Computed properties of AsGaAlP3 (Imm2)

AsGaAlP3 was built from InGaAlP3 (Imm2; itself made from AlP by substitution) by replacing In by As.

We optimised the atoms and lattice with plane-wave PBE in VASP, keeping the symmetry. For comparison we relaxed it with the machine-learned potential PET-MAD-S 1.6.

Computing times, on virtual CPUs of a shared server
Method | k-points | One run
PBE (VASP) | 9×9×9 | 2.9 min on 1 CPU
PET-MAD-S 1.6 | n/a | under 1 s on 1 CPU
One run is the wall time to compute the 6-atom cell from scratch, at fixed geometry with those k-points, plus any analysis of its bands, orbitals and charges, which differs between methods.

A machine-learned potential finds that this structure, once disturbed, distorts and gains at least 91 meV per atom. The formation energy's elemental references include orthorhombic P.

Property | Method and value
Formation energy (eV/atom) | PBE gives −0.121, PET-MAD-S 1.6 gives −0.146
Volume per atom (Å³) | PBE gives 22.31, PET-MAD-S 1.6 gives 21.87

It has no band gap in PBE. The tight-binding model GFN1-xTB has no result, as its cell changes shape by over a third as it relaxes.

At 0 K, PET-MAD-S 1.6 finds it unstable, with imaginary vibration at the zone centre (down to 53i cm⁻¹).

{"space_group": "Imm2 (No. 44)", "abc_angstrom": [3.96, 3.982, 16.977], "angles": [90, 90, 90], "sites": [["Al", "2a", 0, 0, 0.0034], ["P", "2b", 0.5, 0, 0.4263], ["P", "2b", 0, 0.5, 0.2421], ["P", "2b", 0.5, 0, 0.0825], ["Ga", "2a", 0, 0, 0.6623], ["As", "2a", 0, 0, 0.3333]]}

Al has 4 P at 2.38 to 2.39 Å; Ga has 4 P at 2.40 to 2.41 Å; As has 4 P at 2.52 to 2.53 Å.